Relaxed structures: CdSe2

One point defect at a time was put into CdSe2: Se vacancy; O interstitial. The perfect cell has 24 atoms. Its lattice was held, and the atoms relaxed.

A neutral Se vacancy in CdSe2 (Pa-3), 24-atom cell, relaxed in PBEsol (VASP):
{"group": "R3", "cell": {"a": 9.356, "c": 22.918}, "sites": [["Cd", "3a", 0, 0, 0.0006], ["Cd", "3a", 0, 0, 0.504], ["Cd", "9b", 0.1661, 0.8141, 0.3326], ["Cd", "9b", 0.1772, 0.8146, 0.8308], ["Se", "3a", 0, 0, 0.2127], ["Se", "3a", 0, 0, 0.7045], ["Se", "3a", 0, 0, 0.8081], ["Se", "9b", 0.0259, 0.2672, 0.5674], ["Se", "9b", 0.0306, 0.2725, 0.0625], ["Se", "9b", 0.0968, 0.6926, 0.5985], ["Se", "9b", 0.1017, 0.6931, 0.0976]]}

A neutral O interstitial in CdSe2 (Pa-3), 24-atom cell, relaxed in PBEsol (VASP):
25
Lattice="6.6159 0 -6.6159 0 -6.6159 -6.6159 0 6.6159 -6.6159" pbc="T T T"
Cd 3.374 0.018 -16.501
Cd 6.493 2.957 -16.459
Se 5.971 0.439 -15.691
Se 2.649 0.582 -13.865
Cd 3.732 3.036 -13.507
Cd 6.609 6.541 -13.264
Se 5.916 -4.105 -12.524
Se 4.013 -0.76 -12.454
Se 6.144 2.451 -12.484
Se 2.736 3.438 -10.972
Se 2.638 -4.077 -10.634
Se 0.64 -0.861 -10.603
O 1.963 1.978 -10.364
Cd 3.157 0.07 -9.926
Cd 0.088 -3.44 -9.762
Se 4.004 -2.622 -9.341
Se 5.865 0.595 -9.273
Se 4.177 4.043 -9.169
Se 0.743 3.883 -7.351
Se 2.648 0.6 -7.252
Se 0.853 -2.803 -7.159
Cd 3.329 3.244 -6.644
Cd 0.124 -0.241 -6.407
Se 4.059 -0.777 -5.924
Se 0.774 -0.956 -3.797
